Crystal record: V4SeS3 (Pm)

This crystal was modelled from VS (Pnma) by replacing 25% of the S by Se in an ordered pattern.

Structure relaxed by r2SCAN in the program VASP. Relaxed separately: PBEsol (VASP) and the machine-learned potential PET-OMat-S.

Computing times, on virtual CPUs of a shared Intel Xeon server
Method | k-points | One run
r2SCAN (VASP) | 7×12×7 | not given
PBEsol (VASP) | 7×12×7 | not given
PET-OMat-S | n/a | under 1 s on 1 CPU
PBEsol+DMFT (w2dynamics) | 10×6×6 | 8.6 min on 16 CPUs
One run is the wall time to compute the 8-atom cell from scratch, at fixed geometry with those k-points, plus any analysis of its bands, orbitals and charges, which differs between methods. DMFT's k-points and times are for primitive cells, which can have fewer atoms, and one run covers its bands and all the iterations of its loop.

The formation energy's elemental references include the S8 molecule. Optical values are for the mean permittivity over polarisations, from direct transitions, broadened by 0.1 eV or more, and lack excitons, local fields and phonons. They have a k-mesh of their own (10×18×10), which can leave them a few per cent off. Free electrons have Gaussian fillings of 0.2 eV here, and an assumed damping of 0.1 eV. In tests on known metals, the reflectance of orange or red light was typically 5 points off, but up to 30 in coloured ones such as copper and gold. In tests on known crystals, the index and extinction at 193 nm were typically 0.1 off, and at times 0.6.

data_V4SeS3
_symmetry_space_group_name_H-M 'Pm'
_symmetry_Int_Tables_number 6
_cell_length_a 5.815
_cell_length_b 3.257
_cell_length_c 5.971
_cell_angle_alpha 90
_cell_angle_beta 90.58
_cell_angle_gamma 90
loop_
_atom_site_label
_atom_site_fract_x
_atom_site_fract_y
_atom_site_fract_z
Se1 0.5773 0.5 0.2108
S1 0.4196 0 0.7841
S2 0.0763 0 0.2843
S3 0.9261 0.5 0.7096
V1 0.1786 0.5 0.0133
V2 0.8254 0 0.9767
V3 0.6908 0 0.5006
V4 0.3057 0.5 0.5206

Property | Method and value
Formation energy (eV/atom) | r2SCAN gives −0.935, PBEsol gives −0.933, PET-OMat-S gives −0.799
Volume per atom (Å³) | r2SCAN gives 14.14, PBEsol gives 13.56, PET-OMat-S gives 14.18
Reflectance at 589 nm (%) | r2SCAN gives 51.2, PBEsol gives 54.6
Refractive index at 589 nm | r2SCAN gives 3.26, PBEsol gives 3.26
Extinction coefficient at 193 nm | r2SCAN gives 2.09, PBEsol gives 2.25

It has no band gap in r2SCAN, and the states at the Fermi level are mainly V d. Dynamical mean-field theory (PBEsol+DMFT in w2dynamics; U = 4.9 eV and J = 0.64 eV on V d; a static U of 3 eV on S p and 3 eV on Se p) describes the paramagnet at 600 K. Such results depend on U and J, and some true Mott insulators stay metals. The paramagnet is a Fermi liquid. It has a mass enhancement of 1.5 and no large unscreened d moment.

At 0 K, PET-OMat-S finds no imaginary vibration in a supercell of 16 atoms. Its r2SCAN energy of mixing from VS and VSe in the Pnma structure is +17 meV/atom.